Relaxed structures: Sc8InGaAl2N12

Biaxial strain was applied to Sc8InGaAl2N12 in the (001) plane. Positive strain is tensile. Indices refer to the conventional cell of the ordered crystal (P-1). The atoms and the rest of the lattice relaxed, so that the only stress is the imposed one.

Sc8InGaAl2N12 (P-1), relaxed in PBE:
{"group": "P-1", "cell": {"a": 6.317, "b": 6.318, "c": 8.245, "alpha": 67.62, "beta": 79.1, "gamma": 60.02}, "sites": [["Al", "1a", 0, 0, 0], ["Al", "1e", 0.5, 0.5, 0], ["Ga", "1d", 0.5, 0, 0], ["In", "1c", 0, 0.5, 0], ["N", "2i", 0.0024, 0.2522, 0.4958], ["N", "2i", 0.1665, 0.0719, 0.1609], ["N", "2i", 0.1743, 0.5957, 0.1583], ["N", "2i", 0.3305, 0.9074, 0.8467], ["N", "2i", 0.3472, 0.4141, 0.8384], ["N", "2i", 0.499, 0.2455, 0.5018], ["Sc", "2i", 0.1677, 0.329, 0.6725], ["Sc", "2i", 0.1678, 0.832, 0.6715], ["Sc", "2i", 0.3328, 0.6686, 0.3285], ["Sc", "2i", 0.3348, 0.1688, 0.3273]]}

Sc8InGaAl2N12 (P-1), -1.5% biaxial strain in the (001) plane, relaxed in PBE:
{"group": "P-1", "cell": {"a": 6.222, "b": 6.223, "c": 8.272, "alpha": 68.05, "beta": 79.3, "gamma": 60.02}, "sites": [["Al", "1a", 0, 0, 0], ["Al", "1e", 0.5, 0.5, 0], ["Ga", "1d", 0.5, 0, 0], ["In", "1c", 0, 0.5, 0], ["N", "2i", 0.0023, 0.2522, 0.4958], ["N", "2i", 0.1668, 0.0718, 0.1611], ["N", "2i", 0.1743, 0.5959, 0.158], ["N", "2i", 0.3306, 0.9068, 0.8481], ["N", "2i", 0.3472, 0.414, 0.8381], ["N", "2i", 0.499, 0.2457, 0.5017], ["Sc", "2i", 0.1676, 0.3292, 0.6729], ["Sc", "2i", 0.1677, 0.8319, 0.6716], ["Sc", "2i", 0.3328, 0.6682, 0.3293], ["Sc", "2i", 0.3344, 0.1689, 0.3271]]}

Sc8InGaAl2N12 (P-1), -1.5% biaxial strain in the (001) plane, relaxed in r2SCAN:
{"group": "P-1", "cell": {"a": 6.188, "b": 6.189, "c": 8.235, "alpha": 68.05, "beta": 79.29, "gamma": 60.01}, "sites": [["Al", "1a", 0, 0, 0], ["Al", "1e", 0.5, 0.5, 0], ["Ga", "1d", 0.5, 0, 0], ["In", "1c", 0, 0.5, 0], ["N", "2i", 0.0022, 0.252, 0.496], ["N", "2i", 0.1674, 0.0727, 0.1599], ["N", "2i", 0.1741, 0.5961, 0.1573], ["N", "2i", 0.3307, 0.9067, 0.8487], ["N", "2i", 0.347, 0.4127, 0.8394], ["N", "2i", 0.4991, 0.2459, 0.5015], ["Sc", "2i", 0.1676, 0.3289, 0.6732], ["Sc", "2i", 0.1677, 0.8318, 0.6719], ["Sc", "2i", 0.3328, 0.6685, 0.3289], ["Sc", "2i", 0.3346, 0.1692, 0.3266]]}

Sc8InGaAl2N12 (P-1), -3% biaxial strain in the (001) plane, relaxed in PBE:
{"group": "P-1", "cell": {"a": 6.128, "b": 6.128, "c": 8.301, "alpha": 68.48, "beta": 79.51, "gamma": 60.02}, "sites": [["Al", "1a", 0, 0, 0], ["Al", "1e", 0.5, 0.5, 0], ["Ga", "1d", 0.5, 0, 0], ["In", "1c", 0, 0.5, 0], ["N", "2i", 0.0022, 0.2523, 0.4957], ["N", "2i", 0.1669, 0.0717, 0.1614], ["N", "2i", 0.1744, 0.5961, 0.1577], ["N", "2i", 0.3307, 0.9061, 0.8494], ["N", "2i", 0.3472, 0.4139, 0.8379], ["N", "2i", 0.4989, 0.2458, 0.5017], ["Sc", "2i", 0.1676, 0.3293, 0.6732], ["Sc", "2i", 0.1676, 0.8319, 0.6717], ["Sc", "2i", 0.3327, 0.6678, 0.3301], ["Sc", "2i", 0.3341, 0.1691, 0.3268]]}

Sc8InGaAl2N12 (P-1), -3% biaxial strain in the (001) plane, relaxed in r2SCAN:
{"group": "P-1", "cell": {"a": 6.094, "b": 6.095, "c": 8.264, "alpha": 68.48, "beta": 79.49, "gamma": 60.01}, "sites": [["Al", "1a", 0, 0, 0], ["Al", "1e", 0.5, 0.5, 0], ["Ga", "1d", 0.5, 0, 0], ["In", "1c", 0, 0.5, 0], ["N", "2i", 0.0021, 0.2521, 0.4959], ["N", "2i", 0.1676, 0.0726, 0.1601], ["N", "2i", 0.1742, 0.5963, 0.157], ["N", "2i", 0.3308, 0.906, 0.85], ["N", "2i", 0.3469, 0.4127, 0.8392], ["N", "2i", 0.4991, 0.246, 0.5015], ["Sc", "2i", 0.1675, 0.3289, 0.6735], ["Sc", "2i", 0.1676, 0.8317, 0.672], ["Sc", "2i", 0.3328, 0.6681, 0.3297], ["Sc", "2i", 0.3343, 0.1693, 0.3264]]}

Sc8InGaAl2N12 (P-1), -4.5% biaxial strain in the (001) plane, relaxed in PBE:
{"group": "P-1", "cell": {"a": 6.033, "b": 6.034, "c": 8.331, "alpha": 68.92, "beta": 79.71, "gamma": 60.02}, "sites": [["Al", "1a", 0, 0, 0], ["Al", "1e", 0.5, 0.5, 0], ["Ga", "1d", 0.5, 0, 0], ["In", "1c", 0, 0.5, 0], ["N", "2i", 0.0021, 0.2524, 0.4955], ["N", "2i", 0.1671, 0.0715, 0.1616], ["N", "2i", 0.1746, 0.5964, 0.1574], ["N", "2i", 0.3308, 0.9054, 0.8508], ["N", "2i", 0.3472, 0.4139, 0.8376], ["N", "2i", 0.4989, 0.2458, 0.5017], ["Sc", "2i", 0.1675, 0.3293, 0.6736], ["Sc", "2i", 0.1676, 0.8319, 0.6718], ["Sc", "2i", 0.3325, 0.6673, 0.331], ["Sc", "2i", 0.3339, 0.1693, 0.3265]]}

Sc8InGaAl2N12 (P-1), -4.5% biaxial strain in the (001) plane, relaxed in r2SCAN:
{"group": "P-1", "cell": {"a": 6.0, "b": 6.0, "c": 8.294, "alpha": 68.91, "beta": 79.69, "gamma": 60.01}, "sites": [["Al", "1a", 0, 0, 0], ["Al", "1e", 0.5, 0.5, 0], ["Ga", "1d", 0.5, 0, 0], ["In", "1c", 0, 0.5, 0], ["N", "2i", 0.0021, 0.2522, 0.4957], ["N", "2i", 0.1677, 0.0724, 0.1604], ["N", "2i", 0.1744, 0.5965, 0.1568], ["N", "2i", 0.3309, 0.9054, 0.8513], ["N", "2i", 0.347, 0.4127, 0.8389], ["N", "2i", 0.4991, 0.246, 0.5015], ["Sc", "2i", 0.1674, 0.329, 0.6738], ["Sc", "2i", 0.1676, 0.8317, 0.6721], ["Sc", "2i", 0.3327, 0.6677, 0.3305], ["Sc", "2i", 0.3341, 0.1695, 0.3261]]}

Sc8InGaAl2N12 (P-1), -4.5% biaxial strain in the (001) plane, other dimensions held, relaxed in PBE:
{"group": "P-1", "cell": {"a": 6.033, "b": 6.034, "c": 8.192, "alpha": 68.54, "beta": 79.53, "gamma": 60.02}, "sites": [["Al", "1a", 0, 0, 0], ["Al", "1e", 0.5, 0.5, 0], ["Ga", "1d", 0.5, 0, 0], ["In", "1c", 0, 0.5, 0], ["N", "2i", 0.0022, 0.2524, 0.4955], ["N", "2i", 0.1673, 0.0713, 0.161], ["N", "2i", 0.1748, 0.5967, 0.1573], ["N", "2i", 0.3305, 0.9057, 0.85], ["N", "2i", 0.3477, 0.4134, 0.8382], ["N", "2i", 0.4989, 0.2456, 0.5017], ["Sc", "2i", 0.1675, 0.3288, 0.674], ["Sc", "2i", 0.1676, 0.8319, 0.6719], ["Sc", "2i", 0.3326, 0.6674, 0.3311], ["Sc", "2i", 0.3341, 0.1696, 0.326]]}

Sc8InGaAl2N12 (P-1), -4.5% biaxial strain in the (001) plane, other dimensions held, relaxed in r2SCAN:
{"group": "P-1", "cell": {"a": 6.0, "b": 6.0, "c": 8.156, "alpha": 68.54, "beta": 79.52, "gamma": 60.01}, "sites": [["Al", "1a", 0, 0, 0], ["Al", "1e", 0.5, 0.5, 0], ["Ga", "1d", 0.5, 0, 0], ["In", "1c", 0, 0.5, 0], ["N", "2i", 0.0022, 0.2522, 0.4957], ["N", "2i", 0.1678, 0.0722, 0.1599], ["N", "2i", 0.1746, 0.5968, 0.1567], ["N", "2i", 0.3307, 0.9056, 0.8506], ["N", "2i", 0.3475, 0.4123, 0.8394], ["N", "2i", 0.499, 0.2458, 0.5015], ["Sc", "2i", 0.1674, 0.3285, 0.6742], ["Sc", "2i", 0.1676, 0.8317, 0.6723], ["Sc", "2i", 0.3326, 0.6677, 0.3306], ["Sc", "2i", 0.3343, 0.1697, 0.3256]]}
